Relaxed structures: LaOs4As12

One point defect at a time was put into LaOs4As12: As vacancy; Os vacancy; As-on-Os antisite. The perfect cell has 34 atoms. Its lattice was held, and the atoms relaxed.

LaOs4As12 (Im-3), relaxed in r2SCAN (VASP):
{"group": "Im-3", "cell": {"a": 8.578}, "sites": [["As", "24g", 0, 0.1495, 0.3488], ["La", "2a", 0, 0, 0], ["Os", "8c", 0.25, 0.25, 0.25]]}

A neutral As vacancy in LaOs4As12 (Im-3), 34-atom cell, relaxed in r2SCAN (VASP):
33
Lattice="0 8.5784 0 8.5784 0 0 0 0 -8.5784" pbc="T T T"
La 8.532 0 -8.516
As 8.571 2.986 -7.313
As 5.554 4.289 -7.279
As 8.571 5.592 -7.313
As 3.045 4.289 -7.057
Os 2.15 2.17 -6.459
Os 2.15 6.408 -6.459
Os 6.433 2.14 -6.443
Os 6.433 6.438 -6.443
As 1.28 0 -5.608
As 7.296 0 -5.574
As 4.291 1.295 -5.588
As 4.291 7.283 -5.588
As 1.298 3.005 -4.29
As 7.276 3.011 -4.299
La 4.388 4.289 -4.255
As 1.298 5.573 -4.29
As 7.276 5.567 -4.299
As 1.282 0 -2.984
As 7.28 0 -2.977
As 4.271 1.29 -3.043
As 4.271 7.289 -3.043
Os 2.107 2.062 -2.187
Os 2.107 6.516 -2.187
Os 6.391 2.167 -2.141
Os 6.391 6.412 -2.141
As 0.031 2.964 -1.282
As 5.695 4.289 -1.274
As 0.031 5.614 -1.282
As 2.992 1.277 -0.026
As 5.575 1.276 0.001
As 2.992 7.301 -0.026
As 5.575 7.303 0.001

A neutral As vacancy in LaOs4As12 (Im-3), 34-atom cell, relaxed in PBEsol (VASP):
33
Lattice="0 8.543 0 8.543 0 0 0 0 -8.543" pbc="T T T"
La 8.505 0 -8.484
As 5.555 1.273 -8.542
As 5.555 7.27 -8.542
As 8.534 2.971 -7.278
As 8.534 5.572 -7.278
As 5.539 4.272 -7.243
As 3.029 4.272 -7.039
Os 6.406 2.132 -6.415
Os 2.138 2.156 -6.435
Os 2.138 6.387 -6.435
Os 6.406 6.411 -6.415
As 1.281 0 -5.584
As 7.261 0 -5.551
As 4.27 1.293 -5.572
As 4.27 7.25 -5.572
As 1.295 2.99 -4.275
As 7.243 2.993 -4.279
As 1.295 5.553 -4.275
As 7.243 5.55 -4.279
La 4.362 4.272 -4.239
As 1.283 0 -2.963
As 7.243 0 -2.96
As 4.252 1.289 -3.025
As 4.252 7.254 -3.025
Os 2.104 2.07 -2.175
Os 2.104 6.473 -2.175
Os 6.365 2.156 -2.132
Os 6.365 6.387 -2.132
As 0.028 2.95 -1.283
As 5.681 4.272 -1.264
As 0.028 5.593 -1.283
As 2.976 1.279 -0.03
As 2.976 7.264 -0.03

A neutral Os vacancy in LaOs4As12 (Im-3), 34-atom cell, relaxed in r2SCAN (VASP):
{"group": "R-3", "cell": {"a": 12.132, "c": 14.858}, "sites": [["As", "18f", 0.0163, 0.8335, 0.0818], ["As", "18f", 0.0168, 0.8343, 0.5844], ["As", "18f", 0.0508, 0.4508, 0.8503], ["As", "18f", 0.0524, 0.4514, 0.3506], ["La", "6c", 0, 0, 0.2509], ["Os", "3b", 0, 0, 0.5], ["Os", "9d", 0, 0.5, 0.5], ["Os", "9e", 0, 0.5, 0]]}

A neutral Os vacancy in LaOs4As12 (Im-3), 34-atom cell, relaxed in PBEsol (VASP):
{"group": "R-3", "cell": {"a": 12.082, "c": 14.797}, "sites": [["As", "18f", 0.0149, 0.8356, 0.081], ["As", "18f", 0.0165, 0.8341, 0.5841], ["As", "18f", 0.0513, 0.4509, 0.8505], ["As", "18f", 0.0519, 0.4509, 0.3509], ["La", "6c", 0, 0, 0.2524], ["Os", "3b", 0, 0, 0.5], ["Os", "9d", 0, 0.5, 0.5], ["Os", "9e", 0, 0.5, 0]]}

A neutral As-on-Os antisite in LaOs4As12 (Im-3), 34-atom cell, relaxed in r2SCAN (VASP):
{"group": "R-3", "cell": {"a": 12.132, "c": 14.858}, "sites": [["As", "3a", 0, 0, 0], ["As", "18f", 0.0156, 0.833, 0.5832], ["As", "18f", 0.0217, 0.826, 0.0888], ["As", "18f", 0.0502, 0.4511, 0.8506], ["As", "18f", 0.0541, 0.4528, 0.3508], ["La", "6c", 0, 0, 0.2591], ["Os", "3b", 0, 0, 0.5], ["Os", "9d", 0, 0.5, 0.5], ["Os", "9e", 0, 0.5, 0]]}

A neutral As-on-Os antisite in LaOs4As12 (Im-3), 34-atom cell, relaxed in PBEsol (VASP):
{"group": "R-3", "cell": {"a": 12.082, "c": 14.797}, "sites": [["As", "3a", 0, 0, 0], ["As", "18f", 0.0151, 0.8328, 0.583], ["As", "18f", 0.0214, 0.826, 0.0883], ["As", "18f", 0.05, 0.4503, 0.851], ["As", "18f", 0.0547, 0.453, 0.3513], ["La", "6c", 0, 0, 0.259], ["Os", "3b", 0, 0, 0.5], ["Os", "9d", 0, 0.5, 0.5], ["Os", "9e", 0, 0.5, 0]]}
